Tetragonal RuCoAl2 from first principles

This crystal was modelled from RuNiAl2 (P4mm; itself made from RuAl by substitution) by replacing Ni by Co.

PBE: plane-wave DFT (GPAW), gave the structure
MACE-MPA-0: machine-learned potential, relaxed for itself
revTPSS: meta-GGA DFT (VASP), relaxed for itself
PBEsol: plane-wave DFT (VASP), relaxed for itself

Computing times, on virtual CPUs of a shared server
Method | k-points | One run
PBE (GPAW) | 11×11×2 | 2.1 min on 8 CPUs
PBEsol (VASP) | 11×11×2 | not given
revTPSS (VASP) | 11×11×2 | not given
MACE-MPA-0 | n/a | under 1 s on 1 CPU
One run is the wall time to compute the 12-atom cell from scratch, at fixed geometry with those k-points, plus any analysis of its bands, orbitals and charges, which differs between methods.

The density of states is a broadened average over interpolated bands, and can be 20% or more from the value at the Fermi level itself. The properties listed below are for a state with no moment on Co.

Property | Method and value
Formation energy (eV/atom) | PBE gives −0.596, MACE-MPA-0 gives −0.628, PBEsol gives −0.613
Volume per atom (Å³) | PBE gives 12.71, MACE-MPA-0 gives 12.66, revTPSS gives 12.33, PBEsol gives 12.31
Bulk modulus (GPa) | MACE-MPA-0 gives 187
Density of states within 0.4 eV of E_F (states/eV per atom) | PBE gives 0.62, revTPSS gives 0.57, PBEsol gives 0.60

It has no band gap in PBE, and the states at the Fermi level are mainly Ru d and Co d.

At 0 K, MACE-MPA-0 finds no imaginary vibration in a supercell of 48 atoms.

The crystal is tetragonal (P4mm). Its primitive cell in extended XYZ format, in Å:
12
Lattice="0 2.0815 -2.0815 0 2.0815 2.0815 17.5971 0 0" pbc="T T T"
Al 17.571 0 0
Al 2.807 0 0
Al 5.845 0 0
Al 8.891 0 0
Al 11.735 0 0
Al 14.741 0 0
Co 1.364 2.082 0
Co 10.312 2.082 0
Co 16.185 2.082 0
Ru 4.299 2.082 0
Ru 7.389 2.082 0
Ru 13.243 2.082 0